Relaxed structures: CoNiGeSi

A uniaxial stress strained CoNiGeSi along [010]. Positive strain is tensile. Indices refer to the conventional cell of the ordered crystal (P21). The atoms and the rest of the lattice relaxed, so that the only stress is the imposed one.

CoNiGeSi (P21), +1% uniaxial strain along [010], relaxed in PBEsol:
{"group": "P2_1", "cell": {"a": 4.5, "b": 4.543, "c": 4.508, "beta": 90.43}, "sites": [["Co", "2a", 0.1043, 0.6419, 0.1541], ["Ge", "2a", 0.4013, 0.3446, 0.8445], ["Ni", "2a", 0.3907, 0.8566, 0.6386], ["Si", "2a", 0.0869, 0.157, 0.3418]]}

CoNiGeSi (P21), +2% uniaxial strain along [010], relaxed in PBEsol:
{"group": "P2_1", "cell": {"a": 4.486, "b": 4.588, "c": 4.492, "beta": 90.44}, "sites": [["Co", "2a", 0.1051, 0.6416, 0.1537], ["Ge", "2a", 0.4011, 0.3439, 0.8443], ["Ni", "2a", 0.3898, 0.8567, 0.6395], ["Si", "2a", 0.0875, 0.1577, 0.3418]]}

CoNiGeSi (P21), +3% uniaxial strain along [010], relaxed in PBEsol:
{"group": "P2_1", "cell": {"a": 4.473, "b": 4.633, "c": 4.476, "beta": 90.45}, "sites": [["Co", "2a", 0.106, 0.6412, 0.1533], ["Ge", "2a", 0.4008, 0.3432, 0.8442], ["Ni", "2a", 0.3888, 0.857, 0.6401], ["Si", "2a", 0.0882, 0.1586, 0.3418]]}

CoNiGeSi (P21), +3% uniaxial strain along [010], other dimensions held, relaxed in PBEsol:
{"group": "P2_1", "cell": {"a": 4.513, "b": 4.633, "c": 4.525, "beta": 90.44}, "sites": [["Co", "2a", 0.1062, 0.6398, 0.1525], ["Ge", "2a", 0.4014, 0.3431, 0.8444], ["Ni", "2a", 0.388, 0.8584, 0.6377], ["Si", "2a", 0.0868, 0.1587, 0.3416]]}
